Relaxed structures: Nb4CN3

The C and N atoms of Nb4CN3 were arranged in different patterns on the sites that they share. All patterns used one cell of 16 atoms with 8 of these sites, and the atoms and the lattice relaxed.

Nb4CN3 (Amm2), P-6m2 order, relaxed in LDA (Quantum ESPRESSO):
{"group": "Amm2", "cell": {"a": 2.831, "b": 5.881, "c": 10.19}, "sites": [["C", "2a", 0, 0, 0.5819], ["N", "2a", 0, 0, 0.0805], ["N", "4d", 0, 0.2479, 0.8326], ["Nb", "2b", 0.5, 0, 0.4154], ["Nb", "2b", 0.5, 0, 0.9153], ["Nb", "4e", 0.5, 0.2498, 0.6652]]}

Nb4CN3 (Amm2), Amm2 order, relaxed in LDA (Quantum ESPRESSO):
{"group": "Amm2", "cell": {"a": 2.942, "b": 5.663, "c": 10.182}, "sites": [["C", "2a", 0, 0, 0.9178], ["N", "2a", 0, 0, 0.4199], ["N", "2b", 0.5, 0, 0.1675], ["N", "2b", 0.5, 0, 0.6669], ["Nb", "4d", 0, 0.2494, 0.0847], ["Nb", "4e", 0.5, 0.2493, 0.8349]]}
